Tetragonal Ga4PN2Sb from first principles

This crystal was derived from In4PAs2Sb (I-4; itself made from InAs by substitution) by replacing As by N, then replacing In by Ga.

r2SCAN: meta-GGA DFT (VASP), gave the structure
HSE06: hybrid DFT (VASP), at the r2SCAN geometry
PBEsol: plane-wave DFT (VASP), relaxed for itself
MACE-MPA-0: machine-learned potential, relaxed for itself

Computing times, on virtual CPUs of a shared Intel Xeon server
Method | k-points | One run
r2SCAN (VASP) | 7×7×7 | 2.7 min on 4 CPUs
PBEsol (VASP) | 7×7×7 | 3.5 min on 1 CPU
MVS (VASP) | 7×7×7 | 3.7 min on 2 CPUs
HSE06 (VASP) | 4×4×4 | 22 min on 16 CPUs
MACE-MPA-0 | n/a | under 1 s on 1 CPU
One run is the wall time to compute the 8-atom cell from scratch, at fixed geometry with those k-points, plus any analysis of its bands, orbitals and charges, which differs between methods.

Spin-orbit coupling is left out of the properties listed below, though the crystal holds Sb. The formation energy's elemental references include orthorhombic P.

The crystal is tetragonal, I-4 (No. 82), with a = 5.184 Å, c = 10.033 Å. Its sites are P 2c (0, 1/2, 1/4); N 2a (0, 0, 0), 2d (1/2, 0, 1/4); Ga 8g (0.326, 0.264, 0.3693); Sb 2b (0, 0, 1/2). Ga has 2 N at 2.01 to 2.03, 1 P at 2.41 and 1 Sb at 2.54 Å.

Property | Method and value
Band gap (eV) | r2SCAN gives 0.71, HSE06 gives 1.13, PBEsol gives 0.31
Formation energy (eV/atom) | r2SCAN gives −0.236, PBEsol gives −0.192, MACE-MPA-0 gives −0.116
Volume per atom (Å³) | r2SCAN gives 16.85, PBEsol gives 16.66, MACE-MPA-0 gives 17.57
Bulk modulus (GPa) | MACE-MPA-0 gives 65
Harmonic-mean electron mass (m_e) | r2SCAN gives 0.086, PBEsol gives 0.060
Harmonic-mean hole mass (m_e) | PBEsol gives 0.37

At 0 K, MACE-MPA-0 finds no imaginary vibration in a supercell of 64 atoms.